Relaxed structures: ZrV2

In ZrV2, one V atom in 16 was replaced by Mn, Co or Ru. All runs used one cell of 24 atoms, in which the atoms and the lattice relaxed.

Mn substituting for V in ZrV2 (Fd-3m), 1 in 16, relaxed in PBEsol:
{"group": "R-3m", "cell": {"a": 10.415, "c": 12.129}, "sites": [["Mn", "3b", 0, 0, 0.5], ["V", "9d", 0, 0.5, 0.5], ["V", "18f", 0, 0.2522, 0], ["V", "18h", 0.0821, 0.1642, 0.6601], ["Zr", "6c", 0, 0, 0.1272], ["Zr", "18h", 0.0009, 0.5004, 0.8747]]}

Mn substituting for V in ZrV2 (Fd-3m), 1 in 16, relaxed in r2SCAN:
{"group": "R-3m", "cell": {"a": 10.692, "c": 11.894}, "sites": [["Mn", "3b", 0, 0, 0.5], ["V", "9d", 0, 0.5, 0.5], ["V", "18f", 0, 0.2537, 0], ["V", "18h", 0.0816, 0.1633, 0.6586], ["Zr", "6c", 0, 0, 0.1279], ["Zr", "18h", 0.0016, 0.5008, 0.8738]]}

Co substituting for V in ZrV2 (Fd-3m), 1 in 16, relaxed in PBEsol:
{"group": "R-3m", "cell": {"a": 10.308, "c": 12.35}, "sites": [["Co", "3b", 0, 0, 0.5], ["V", "9d", 0, 0.5, 0.5], ["V", "18f", 0, 0.2537, 0], ["V", "18h", 0.0818, 0.1636, 0.6636], ["Zr", "6c", 0, 0, 0.1252], ["Zr", "18h", 0.0012, 0.5006, 0.1256]]}

Co substituting for V in ZrV2 (Fd-3m), 1 in 16, relaxed in r2SCAN:
{"group": "R-3m", "cell": {"a": 10.535, "c": 12.206}, "sites": [["Co", "3b", 0, 0, 0.5], ["V", "9d", 0, 0.5, 0.5], ["V", "18f", 0, 0.2557, 0], ["V", "18h", 0.0814, 0.1629, 0.6628], ["Zr", "6c", 0, 0, 0.1254], ["Zr", "18h", 0.0003, 0.5002, 0.1261]]}

Ru substituting for V in ZrV2 (Fd-3m), 1 in 16, relaxed in PBEsol:
{"group": "R-3m", "cell": {"a": 10.353, "c": 12.378}, "sites": [["Ru", "3b", 0, 0, 0.5], ["V", "9d", 0, 0.5, 0.5], ["V", "18f", 0, 0.2513, 0], ["V", "18h", 0.0841, 0.1682, 0.6671], ["Zr", "6c", 0, 0, 0.1258], ["Zr", "18h", 0.0003, 0.5001, 0.1252]]}

Ru substituting for V in ZrV2 (Fd-3m), 1 in 16, relaxed in r2SCAN:
{"group": "R-3m", "cell": {"a": 10.621, "c": 12.153}, "sites": [["Ru", "3b", 0, 0, 0.5], ["V", "9d", 0, 0.5, 0.5], ["V", "18f", 0, 0.2526, 0], ["V", "18h", 0.0839, 0.1678, 0.6665], ["Zr", "6c", 0, 0, 0.1267], ["Zr", "18h", 0.0003, 0.5001, 0.874]]}
